Relaxed structures: ScInN2

The outermost plane of Sc on both faces of a (100) film of ScInN2 was replaced by Al, Ga or Y. The film has 24 atoms in its cell. They relaxed, at the in-plane lattice that an earlier step gave it.

A (100) film of ScInN2, about 10 Å thick ({110} on the underlying cubic axes), relaxed in PBEsol (Quantum ESPRESSO):
24
Lattice="9.109 0 0 0 3.2313 0 0 0 21.063" pbc="T T F"
N 6.811 0 6.491
N 2.203 0 6.646
In 4.529 0 6.584
Sc 0.107 0 6.663
N 0.095 1.616 7.955
Sc 2.354 1.616 8.046
In 6.836 1.616 7.969
N 4.511 1.616 8.187
N 6.884 0 9.708
In 0.064 0 9.774
N 2.362 0 9.773
Sc 4.57 0 9.764
Sc 2.333 1.616 11.299
N 4.541 1.616 11.29
In 6.839 1.616 11.289
N 0.019 1.616 11.355
N 2.392 0 12.876
Sc 4.55 0 13.017
In 0.067 0 13.094
N 6.808 0 13.108
N 4.7 1.616 14.417
Sc 6.796 1.616 14.4
In 2.374 1.616 14.479
N 0.092 1.616 14.572

A (100) film of ScInN2, about 10 Å thick ({110} on the underlying cubic axes), with Al for the outermost Sc, relaxed in PBEsol (Quantum ESPRESSO):
24
Lattice="9.109 0 0 0 3.2313 0 0 0 21.0601" pbc="T T F"
In 4.201 0 6.451
N 7.376 0 6.536
N 2.046 0 6.772
Al 0.137 0 6.927
In 6.842 1.616 7.85
N 4.523 1.616 8.028
N 0.11 1.616 8.081
Sc 2.26 1.616 8.15
Sc 4.588 0 9.713
N 6.839 0 9.668
In 0.04 0 9.833
N 2.388 0 9.828
N 4.515 1.616 11.232
In 6.863 1.616 11.227
Sc 2.315 1.616 11.347
N 0.064 1.616 11.392
Sc 4.644 0 12.911
N 2.381 0 13.032
N 6.793 0 12.979
In 0.062 0 13.21
Al 6.766 1.616 14.133
N 4.857 1.616 14.289
N 8.637 1.616 14.524
In 2.702 1.616 14.609

A (100) film of ScInN2, about 10 Å thick ({110} on the underlying cubic axes), with Ga for the outermost Sc, relaxed in PBEsol (Quantum ESPRESSO):
24
Lattice="9.109 0 0 0 3.2313 0 0 0 21.0601" pbc="T T F"
N 6.51 0 6.371
In 4.441 0 6.516
Ga 0.485 0 6.705
N 2.349 0 6.697
N 0.014 1.616 7.663
In 6.875 1.616 7.719
Sc 2.396 1.616 8.163
N 4.463 1.616 8.268
N 6.93 0 9.649
Sc 4.639 0 9.695
N 2.287 0 9.755
In 0.041 0 9.857
In 6.862 1.616 11.203
N 4.617 1.616 11.306
Sc 2.264 1.616 11.365
N 9.082 1.616 11.411
N 2.44 0 12.792
Sc 4.508 0 12.898
In 0.029 0 13.341
N 6.89 0 13.397
N 4.554 1.616 14.363
Ga 6.418 1.616 14.355
In 2.463 1.616 14.544
N 0.394 1.616 14.689

A (100) film of ScInN2, about 10 Å thick ({110} on the underlying cubic axes), with Y for the outermost Sc, relaxed in PBEsol (Quantum ESPRESSO):
24
Lattice="9.109 0 0 0 3.2313 0 0 0 21.0601" pbc="T T F"
Y 0.037 0 6.494
N 6.734 0 6.461
N 2.304 0 6.603
In 4.515 0 6.579
N 0.097 1.616 7.972
Sc 2.38 1.616 8.044
In 6.8 1.616 7.992
N 4.52 1.616 8.218
N 6.886 0 9.706
In 0.064 0 9.753
N 2.362 0 9.751
Sc 4.57 0 9.771
Sc 2.333 1.616 11.289
N 4.541 1.616 11.309
In 6.839 1.616 11.307
N 0.017 1.616 11.354
N 2.383 0 12.842
Sc 4.523 0 13.016
In 0.104 0 13.068
N 6.806 0 13.088
In 2.388 1.616 14.481
N 4.599 1.616 14.457
N 0.169 1.616 14.599
Y 6.867 1.616 14.566
